Relaxed structures: TaSnPtS6

A uniaxial stress strained TaSnPtS6 along [1-100]. Positive strain is tensile. The atoms and the rest of the lattice relaxed, so that the only stress is the imposed one.

TaSnPtS6 (P3m1), -1% uniaxial strain along [1-100], relaxed in rev-vdW-DF2 (VASP):
{"group": "Cm", "cell": {"a": 6.065, "b": 3.546, "c": 16.998, "beta": 90.33}, "sites": [["Pt", "2a", 0.4999, 0.5, 0.3294], ["S", "2a", 0.1663, 0.5, 0.4034], ["S", "2a", 0.1667, 0.5, 0.7535], ["S", "2a", 0.1673, 0.5, 0.0939], ["S", "2a", 0.3323, 0, 0.5723], ["S", "2a", 0.3335, 0, 0.2556], ["S", "2a", 0.3339, 0, 0.9213], ["Sn", "2a", 0.4995, 0.5, 0.663], ["Ta", "2a", 0.0006, 0, 0.0076]]}

TaSnPtS6 (P3m1), -2% uniaxial strain along [1-100], relaxed in rev-vdW-DF2 (VASP):
{"group": "Cm", "cell": {"a": 6.003, "b": 3.556, "c": 17.061, "beta": 90.71}, "sites": [["Pt", "2a", 0.0001, 0, 0.3293], ["S", "2a", 0.1663, 0.5, 0.4035], ["S", "2a", 0.1669, 0.5, 0.7537], ["S", "2a", 0.168, 0.5, 0.0937], ["S", "2a", 0.3311, 0, 0.5727], ["S", "2a", 0.3338, 0, 0.2553], ["S", "2a", 0.334, 0, 0.9211], ["Sn", "2a", 0.499, 0.5, 0.6632], ["Ta", "2a", 0.0009, 0, 0.0074]]}

TaSnPtS6 (P3m1), -3% uniaxial strain along [1-100], relaxed in rev-vdW-DF2 (VASP):
{"group": "Cm", "cell": {"a": 5.942, "b": 3.566, "c": 17.119, "beta": 91.12}, "sites": [["Pt", "2a", 0.0002, 0, 0.3292], ["S", "2a", 0.1664, 0.5, 0.4036], ["S", "2a", 0.1671, 0.5, 0.7539], ["S", "2a", 0.1687, 0.5, 0.0936], ["S", "2a", 0.3299, 0, 0.573], ["S", "2a", 0.334, 0, 0.9209], ["S", "2a", 0.334, 0, 0.255], ["Sn", "2a", 0.4985, 0.5, 0.6635], ["Ta", "2a", 0.0012, 0, 0.0072]]}

TaSnPtS6 (P3m1), -3% uniaxial strain along [1-100], other dimensions held, relaxed in rev-vdW-DF2 (VASP):
{"group": "Cm", "cell": {"a": 5.942, "b": 3.537, "c": 16.931, "beta": 90.0}, "sites": [["Pt", "2a", 0.4986, 0.5, 0.3294], ["S", "2a", 0.1617, 0.5, 0.4049], ["S", "2a", 0.1643, 0.5, 0.7549], ["S", "2a", 0.1657, 0.5, 0.0949], ["S", "2a", 0.3343, 0, 0.5716], ["S", "2a", 0.3354, 0, 0.2541], ["S", "2a", 0.3386, 0, 0.9197], ["Sn", "2a", 0.4993, 0.5, 0.6633], ["Ta", "2a", 0.002, 0, 0.0073]]}
